Relaxed structures: In3GaTe4

Films of In3GaTe4 with (100) faces were cut to different thicknesses. Each has the bulk's composition, and bare surfaces. The in-plane lattice was held at the bulk's, and all atoms relaxed.

The (100) surface of In3GaTe4 (I-42m), 4.1 Å film, relaxed in r2SCAN:
8
Lattice="8.5707 0 0 0 7.0089 0 0 0 16.0144" pbc="T T F"
Te 5.832 1.872 6.57
Te 2.739 5.137 6.57
In 0 0 8.007
In 4.285 0 8.007
In 0 3.504 8.007
Ga 4.285 3.504 8.007
Te 2.739 1.872 9.445
Te 5.832 5.137 9.445

The (100) surface of In3GaTe4 (I-42m), 8.3 Å film, relaxed in r2SCAN:
16
Lattice="8.5707 0 0 0 7.0089 0 0 0 20.1587" pbc="T T F"
Te 5.823 1.901 6.452
Te 2.748 5.108 6.452
In 4.285 0 7.771
Ga 4.285 3.504 7.841
In 0 3.504 8.242
In 0 0 8.253
Te 2.838 1.851 9.42
Te 5.733 5.158 9.42
Te 7.124 1.654 10.739
Te 1.447 5.355 10.739
In 4.285 0 11.916
In 4.285 3.504 11.906
Ga 0 0 12.318
In 0 3.504 12.388
Te 1.538 1.603 13.706
Te 7.033 5.406 13.706

The (100) surface of In3GaTe4 (I-42m), 12.4 Å film, relaxed in r2SCAN:
24
Lattice="8.5707 0 0 0 7.0089 0 0 0 24.3029" pbc="T T F"
Te 5.804 1.9 6.431
Te 2.766 5.109 6.431
In 4.285 0 7.79
Ga 4.285 3.504 7.851
In 0 0 8.105
In 0 3.504 8.077
Te 2.805 1.852 9.385
Te 5.766 5.157 9.385
Te 7.094 1.627 10.644
Te 1.476 5.382 10.644
Ga 0 0 12.151
In 4.285 0 12.151
In 0 3.504 12.151
In 4.285 3.504 12.151
Te 1.476 1.627 13.659
Te 7.094 5.382 13.659
Te 5.766 1.852 14.918
Te 2.805 5.157 14.918
In 0 0 16.198
In 0 3.504 16.226
In 4.285 0 16.513
Ga 4.285 3.504 16.451
Te 2.766 1.9 17.872
Te 5.804 5.109 17.872
